Relaxed structures: YSc2InN4

One point defect at a time was put into YSc2InN4: In-on-Sc antisite; In vacancy. The perfect cell has 32 atoms. Its lattice was held, and the atoms relaxed.

YSc2InN4 (R-3m), relaxed in r2SCAN (VASP):
{"group": "R-3m", "cell": {"a": 3.299, "c": 31.966}, "sites": [["In", "3b", 0, 0, 0.5], ["N", "6c", 0, 0, 0.1242], ["N", "6c", 0, 0, 0.3784], ["Sc", "6c", 0, 0, 0.2478], ["Y", "3a", 0, 0, 0]]}

A neutral In-on-Sc antisite in YSc2InN4 (R-3m), 32-atom cell, relaxed in r2SCAN (VASP):
{"group": "R3m", "cell": {"a": 6.598, "c": 31.966}, "sites": [["In", "3a", 0, 0, 0.2502], ["In", "3a", 0, 0, 0.4991], ["In", "9b", 0.167, 0.334, 0.8332], ["N", "3a", 0, 0, 0.1236], ["N", "3a", 0, 0, 0.3779], ["N", "3a", 0, 0, 0.6213], ["N", "3a", 0, 0, 0.876], ["N", "9b", 0.0014, 0.5007, 0.3785], ["N", "9b", 0.009, 0.5045, 0.6226], ["N", "9b", 0.1667, 0.3333, 0.4573], ["N", "9b", 0.168, 0.3359, 0.208], ["Sc", "3a", 0, 0, 0.7523], ["Sc", "9b", 0.0005, 0.5003, 0.7523], ["Sc", "9b", 0.167, 0.3339, 0.5809], ["Y", "3a", 0, 0, 0.0003], ["Y", "9b", 0.167, 0.334, 0.3336]]}

A neutral In-on-Sc antisite in YSc2InN4 (R-3m), 32-atom cell, relaxed in PBEsol (VASP):
{"group": "R3m", "cell": {"a": 6.558, "c": 31.711}, "sites": [["In", "3a", 0, 0, 0.2506], ["In", "3a", 0, 0, 0.4989], ["In", "9b", 0.167, 0.3341, 0.8332], ["N", "3a", 0, 0, 0.1232], ["N", "3a", 0, 0, 0.3778], ["N", "3a", 0, 0, 0.6212], ["N", "3a", 0, 0, 0.8764], ["N", "9b", 0, 0.5, 0.1236], ["N", "9b", 0.0017, 0.5009, 0.3786], ["N", "9b", 0.0105, 0.5052, 0.6228], ["N", "9b", 0.1681, 0.3362, 0.2082], ["Sc", "3a", 0, 0, 0.7522], ["Sc", "9b", 0.0006, 0.5003, 0.7522], ["Sc", "9b", 0.167, 0.334, 0.5809], ["Y", "3a", 0, 0, 0.0004], ["Y", "9b", 0.167, 0.3341, 0.3336]]}

A neutral In vacancy in YSc2InN4 (R-3m), 32-atom cell, spin-polarized, relaxed in r2SCAN (VASP):
{"group": "R-3m", "cell": {"a": 6.598, "c": 31.966}, "sites": [["In", "9e", 0, 0.5, 0], ["N", "6c", 0, 0, 0.1212], ["N", "6c", 0, 0, 0.3751], ["N", "18h", 0.0004, 0.5002, 0.1224], ["N", "18h", 0.0132, 0.5066, 0.3786], ["Sc", "6c", 0, 0, 0.2514], ["Sc", "18h", 0.0093, 0.5046, 0.7452], ["Y", "3b", 0, 0, 0.5], ["Y", "9d", 0, 0.5, 0.5]]}

A neutral In vacancy in YSc2InN4 (R-3m), 32-atom cell, spin-polarized, relaxed in PBEsol (VASP) (doubtful):
{"group": "R-3m", "cell": {"a": 6.558, "c": 31.711}, "sites": [["In", "9e", 0, 0.5, 0], ["N", "6c", 0, 0, 0.1212], ["N", "6c", 0, 0, 0.3755], ["N", "18h", 0.0006, 0.5003, 0.1224], ["N", "18h", 0.0124, 0.5062, 0.3788], ["Sc", "6c", 0, 0, 0.2515], ["Sc", "18h", 0.0093, 0.5047, 0.7453], ["Y", "3b", 0, 0, 0.5], ["Y", "9d", 0, 0.5, 0.5]]}
